Relaxed structures: BaNbO3

Shear strain was applied to BaNbO3 between [110] and [001]. The strain is the decrease of the right angle between them, in hundredths of a radian. Indices refer to the conventional cell of the ordered crystal (Pm-3m). Only the atoms relaxed in the strained cells.

BaNbO3 (Pm-3m), +1.5% shear strain between [110] and [001], relaxed in PBEsol (VASP):
{"group": "C2/m", "cell": {"a": 5.773, "b": 5.773, "c": 4.082, "beta": 90.86}, "sites": [["Ba", "2a", 0, 0, 0], ["Nb", "2d", 0, 0.5, 0.5], ["O", "2b", 0, 0.5, 0], ["O", "4f", 0.25, 0.25, 0.5]]}

BaNbO3 (Pm-3m), +3% shear strain between [110] and [001], relaxed in PBEsol (VASP):
{"group": "C2/m", "cell": {"a": 5.773, "b": 5.773, "c": 4.082, "beta": 91.72}, "sites": [["Ba", "2a", 0, 0, 0], ["Nb", "2d", 0, 0.5, 0.5], ["O", "2b", 0, 0.5, 0], ["O", "4f", 0.25, 0.25, 0.5]]}

BaNbO3 (Pm-3m), +4.5% shear strain between [110] and [001], relaxed in PBEsol (VASP):
{"group": "C2/m", "cell": {"a": 5.774, "b": 5.773, "c": 4.083, "beta": 92.58}, "sites": [["Ba", "2a", 0, 0, 0], ["Nb", "2d", 0, 0.5, 0.5], ["O", "2b", 0, 0.5, 0], ["O", "4f", 0.25, 0.25, 0.5]]}
